Relaxed structures: BaTiS3

In BaTiS3, every Ti atom was replaced by V, Zr, Nb or Ta. Each began in the structure of BaTiS3, and the atoms and the lattice relaxed within its symmetry.

BaTiS3 (P63/mmc), unstable to distortion according to a learned potential, relaxed in LDA (our DFT code):
{"group": "P6_3/mmc", "cell": {"a": 6.56, "c": 5.653}, "sites": [["Ba", "2d", "1/3", "2/3", 0.75], ["S", "6h", 0.1698, 0.3396, 0.25], ["Ti", "2a", 0, 0, 0]]}

BaVS3 (P63/mmc), spin-polarized, unstable to distortion according to a learned potential, relaxed in LDA (our DFT code):
{"group": "P6_3/mmc", "cell": {"a": 6.531, "c": 5.443}, "sites": [["Ba", "2d", "1/3", "2/3", 0.75], ["S", "6h", 0.1678, 0.3357, 0.25], ["V", "2a", 0, 0, 0]]}

BaZrS3 (P63/mmc), unstable to distortion according to a learned potential, relaxed in LDA (our DFT code):
{"group": "P6_3/mmc", "cell": {"a": 6.681, "c": 6.072}, "sites": [["Ba", "2d", "1/3", "2/3", 0.75], ["S", "6h", 0.1742, 0.3485, 0.25], ["Zr", "2a", 0, 0, 0]]}

BaNbS3 (P63/mmc), relaxed in PBEsol (VASP):
{"group": "P6_3/mmc", "cell": {"a": 6.766, "c": 5.64}, "sites": [["Ba", "2d", "1/3", "2/3", 0.75], ["Nb", "2a", 0, 0, 0], ["S", "6h", 0.1735, 0.3471, 0.25]]}

BaNbS3 (P63/mmc), relaxed in LDA (our DFT code):
{"group": "P6_3/mmc", "cell": {"a": 6.69, "c": 5.597}, "sites": [["Ba", "2d", "1/3", "2/3", 0.75], ["Nb", "2a", 0, 0, 0], ["S", "6h", 0.1748, 0.3496, 0.25]]}

BaTaS3 (P63/mmc), relaxed in LDA (our DFT code):
{"group": "P6_3/mmc", "cell": {"a": 6.701, "c": 5.588}, "sites": [["Ba", "2d", "1/3", "2/3", 0.75], ["S", "6h", 0.174, 0.348, 0.25], ["Ta", "2a", 0, 0, 0]]}

BaTaS3 (P63/mmc), held on the lattice of BaTiS3, relaxed in PBEsol (VASP):
{"group": "P6_3/mmc", "cell": {"a": 6.636, "c": 5.723}, "sites": [["Ba", "2d", "1/3", "2/3", 0.75], ["S", "6h", 0.1747, 0.3494, 0.25], ["Ta", "2a", 0, 0, 0]]}

BaTaS3 (P63/mmc), held on the lattice of BaTiS3, relaxed in LDA (our DFT code):
{"group": "P6_3/mmc", "cell": {"a": 6.558, "c": 5.653}, "sites": [["Ba", "2d", "1/3", "2/3", 0.75], ["S", "6h", 0.1759, 0.3518, 0.25], ["Ta", "2a", 0, 0, 0]]}
